Relaxed structures: Sn3Ge2Si

In Sn3Ge2Si, every Sn atom was replaced by C or Pb. Each began in the structure of Sn3Ge2Si, and the atoms and the lattice relaxed within its symmetry.

Sn3Ge2Si (P3m1), relaxed in r2SCAN (our DFT code):
{"group": "P3m1", "cell": {"a": 4.307, "c": 10.55}, "sites": [["Ge", "1b", "1/3", "2/3", 0.3322], ["Ge", "1c", "2/3", "1/3", 0.668], ["Si", "1a", 0, 0, 0.9998], ["Sn", "1a", 0, 0, 0.2471], ["Sn", "1b", "1/3", "2/3", 0.5833], ["Sn", "1c", "2/3", "1/3", 0.9196]]}

Sn3Ge2Si (P3m1), relaxed in PBEsol (our DFT code):
{"group": "P3m1", "cell": {"a": 4.296, "c": 10.522}, "sites": [["Ge", "1b", "1/3", "2/3", 0.3321], ["Ge", "1c", "2/3", "1/3", 0.6682], ["Si", "1a", 0, 0, 0.9997], ["Sn", "1a", 0, 0, 0.2469], ["Sn", "1b", "1/3", "2/3", 0.5833], ["Sn", "1c", "2/3", "1/3", 0.9199]]}

Sn3Ge2Si (P3m1), relaxed in PBEsol+D3(BJ) (VASP):
{"group": "P3m1", "cell": {"a": 4.267, "c": 10.452}, "sites": [["Ge", "1b", "1/3", "2/3", 0.3322], ["Ge", "1c", "2/3", "1/3", 0.6682], ["Si", "1a", 0, 0, 0.9997], ["Sn", "1a", 0, 0, 0.247], ["Sn", "1b", "1/3", "2/3", 0.5833], ["Sn", "1c", "2/3", "1/3", 0.9197]]}

Sn3Ge2Si (P3m1), relaxed in r2SCAN+rVV10 (our DFT code):
{"group": "P3m1", "cell": {"a": 4.289, "c": 10.508}, "sites": [["Ge", "1b", "1/3", "2/3", 0.3323], ["Ge", "1c", "2/3", "1/3", 0.668], ["Si", "1a", 0, 0, 0.9997], ["Sn", "1a", 0, 0, 0.2471], ["Sn", "1b", "1/3", "2/3", 0.5833], ["Sn", "1c", "2/3", "1/3", 0.9196]]}

Sn3Ge2Si (P3m1), relaxed in LDA (CP2K):
{"group": "P3m1", "cell": {"a": 4.231, "c": 10.362}, "sites": [["Ge", "1b", "1/3", "2/3", 0.3322], ["Ge", "1c", "2/3", "1/3", 0.6679], ["Si", "1a", 0, 0, 0.9999], ["Sn", "1a", 0, 0, 0.2473], ["Sn", "1b", "1/3", "2/3", 0.5833], ["Sn", "1c", "2/3", "1/3", 0.9195]]}

C3Ge2Si (P3m1), relaxed in r2SCAN (our DFT code):
{"group": "P3m1", "cell": {"a": 3.18, "c": 7.794}, "sites": [["C", "1a", 0, 0, 0.2421], ["C", "1b", "1/3", "2/3", 0.5827], ["C", "1c", "2/3", "1/3", 0.925], ["Ge", "1b", "1/3", "2/3", 0.3296], ["Ge", "1c", "2/3", "1/3", 0.6693], ["Si", "1a", 0, 0, 0.0013]]}

C3Ge2Si (P3m1), relaxed in PBEsol (our DFT code):
{"group": "P3m1", "cell": {"a": 3.179, "c": 7.79}, "sites": [["C", "1a", 0, 0, 0.2422], ["C", "1b", "1/3", "2/3", 0.5827], ["C", "1c", "2/3", "1/3", 0.925], ["Ge", "1b", "1/3", "2/3", 0.3296], ["Ge", "1c", "2/3", "1/3", 0.6694], ["Si", "1a", 0, 0, 0.0012]]}

C3Ge2Si (P3m1), relaxed in PBEsol+D3(BJ) (VASP):
{"group": "P3m1", "cell": {"a": 3.177, "c": 7.787}, "sites": [["C", "1a", 0, 0, 0.241], ["C", "1b", "1/3", "2/3", 0.5826], ["C", "1c", "2/3", "1/3", 0.9261], ["Ge", "1b", "1/3", "2/3", 0.3292], ["Ge", "1c", "2/3", "1/3", 0.6699], ["Si", "1a", 0, 0, 0.0012]]}

C3Ge2Si (P3m1), relaxed in r2SCAN+rVV10 (our DFT code):
{"group": "P3m1", "cell": {"a": 3.176, "c": 7.782}, "sites": [["C", "1a", 0, 0, 0.2421], ["C", "1b", "1/3", "2/3", 0.5827], ["C", "1c", "2/3", "1/3", 0.925], ["Ge", "1b", "1/3", "2/3", 0.3296], ["Ge", "1c", "2/3", "1/3", 0.6693], ["Si", "1a", 0, 0, 0.0013]]}

C3Ge2Si (P3m1), relaxed in LDA (CP2K):
{"group": "P3m1", "cell": {"a": 3.143, "c": 7.701}, "sites": [["C", "1a", 0, 0, 0.243], ["C", "1b", "1/3", "2/3", 0.5828], ["C", "1c", "2/3", "1/3", 0.9243], ["Ge", "1b", "1/3", "2/3", 0.3298], ["Ge", "1c", "2/3", "1/3", 0.6689], ["Si", "1a", 0, 0, 0.0013]]}

Pb3Ge2Si (P3m1), relaxed in r2SCAN (our DFT code):
{"group": "P3m1", "cell": {"a": 4.456, "c": 10.912}, "sites": [["Ge", "1b", "1/3", "2/3", 0.332], ["Ge", "1c", "2/3", "1/3", 0.6682], ["Pb", "1a", 0, 0, 0.2466], ["Pb", "1b", "1/3", "2/3", 0.5833], ["Pb", "1c", "2/3", "1/3", 0.9201], ["Si", "1a", 0, 0, 0.9996]]}

Pb3Ge2Si (P3m1), relaxed in PBEsol (our DFT code):
{"group": "P3m1", "cell": {"a": 4.438, "c": 10.889}, "sites": [["Ge", "1b", "1/3", "2/3", 0.3321], ["Ge", "1c", "2/3", "1/3", 0.6686], ["Pb", "1a", 0, 0, 0.2462], ["Pb", "1b", "1/3", "2/3", 0.5832], ["Pb", "1c", "2/3", "1/3", 0.9203], ["Si", "1a", 0, 0, 0.9997]]}

Pb3Ge2Si (P3m1), relaxed in PBEsol+D3(BJ) (VASP):
{"group": "P3m1", "cell": {"a": 4.412, "c": 10.816}, "sites": [["Ge", "1b", "1/3", "2/3", 0.3323], ["Ge", "1c", "2/3", "1/3", 0.6682], ["Pb", "1a", 0, 0, 0.247], ["Pb", "1b", "1/3", "2/3", 0.5832], ["Pb", "1c", "2/3", "1/3", 0.9197], ["Si", "1a", 0, 0, 0.9996]]}

Pb3Ge2Si (P3m1), relaxed in r2SCAN+rVV10 (our DFT code):
{"group": "P3m1", "cell": {"a": 4.433, "c": 10.849}, "sites": [["Ge", "1b", "1/3", "2/3", 0.332], ["Ge", "1c", "2/3", "1/3", 0.6682], ["Pb", "1a", 0, 0, 0.2468], ["Pb", "1b", "1/3", "2/3", 0.5834], ["Pb", "1c", "2/3", "1/3", 0.9201], ["Si", "1a", 0, 0, 0.9995]]}

Pb3Ge2Si (P3m1), relaxed in LDA (CP2K):
{"group": "P3m1", "cell": {"a": 4.334, "c": 10.605}, "sites": [["Ge", "1b", "1/3", "2/3", 0.3321], ["Ge", "1c", "2/3", "1/3", 0.668], ["Pb", "1a", 0, 0, 0.2472], ["Pb", "1b", "1/3", "2/3", 0.5834], ["Pb", "1c", "2/3", "1/3", 0.9197], ["Si", "1a", 0, 0, 0.9997]]}

Pb3Ge2Si (P3m1), held on the lattice of Sn3Ge2Si, relaxed in r2SCAN (our DFT code):
{"group": "P3m1", "cell": {"a": 4.307, "c": 10.55}, "sites": [["Ge", "1b", "1/3", "2/3", 0.3322], ["Ge", "1c", "2/3", "1/3", 0.6685], ["Pb", "1a", 0, 0, 0.2464], ["Pb", "1b", "1/3", "2/3", 0.5834], ["Pb", "1c", "2/3", "1/3", 0.9203], ["Si", "1a", 0, 0, 0.9992]]}

Pb3Ge2Si (P3m1), held on the lattice of Sn3Ge2Si, relaxed in PBEsol (our DFT code):
{"group": "P3m1", "cell": {"a": 4.296, "c": 10.522}, "sites": [["Ge", "1b", "1/3", "2/3", 0.3321], ["Ge", "1c", "2/3", "1/3", 0.6687], ["Pb", "1a", 0, 0, 0.2462], ["Pb", "1b", "1/3", "2/3", 0.5833], ["Pb", "1c", "2/3", "1/3", 0.9206], ["Si", "1a", 0, 0, 0.9991]]}

Pb3Ge2Si (P3m1), held on the lattice of Sn3Ge2Si, relaxed in PBEsol+D3(BJ) (VASP):
{"group": "P3m1", "cell": {"a": 4.267, "c": 10.453}, "sites": [["Ge", "1b", "1/3", "2/3", 0.3324], ["Ge", "1c", "2/3", "1/3", 0.6684], ["Pb", "1a", 0, 0, 0.2468], ["Pb", "1b", "1/3", "2/3", 0.5833], ["Pb", "1c", "2/3", "1/3", 0.9199], ["Si", "1a", 0, 0, 0.9991]]}

Pb3Ge2Si (P3m1), held on the lattice of Sn3Ge2Si, relaxed in r2SCAN+rVV10 (our DFT code):
{"group": "P3m1", "cell": {"a": 4.289, "c": 10.508}, "sites": [["Ge", "1b", "1/3", "2/3", 0.3323], ["Ge", "1c", "2/3", "1/3", 0.6685], ["Pb", "1a", 0, 0, 0.2465], ["Pb", "1b", "1/3", "2/3", 0.5834], ["Pb", "1c", "2/3", "1/3", 0.9202], ["Si", "1a", 0, 0, 0.9991]]}

Pb3Ge2Si (P3m1), held on the lattice of Sn3Ge2Si, relaxed in LDA (CP2K):
{"group": "P3m1", "cell": {"a": 4.231, "c": 10.362}, "sites": [["Ge", "1b", "1/3", "2/3", 0.3323], ["Ge", "1c", "2/3", "1/3", 0.668], ["Pb", "1a", 0, 0, 0.2473], ["Pb", "1b", "1/3", "2/3", 0.5833], ["Pb", "1c", "2/3", "1/3", 0.9195], ["Si", "1a", 0, 0, 0.9995]]}
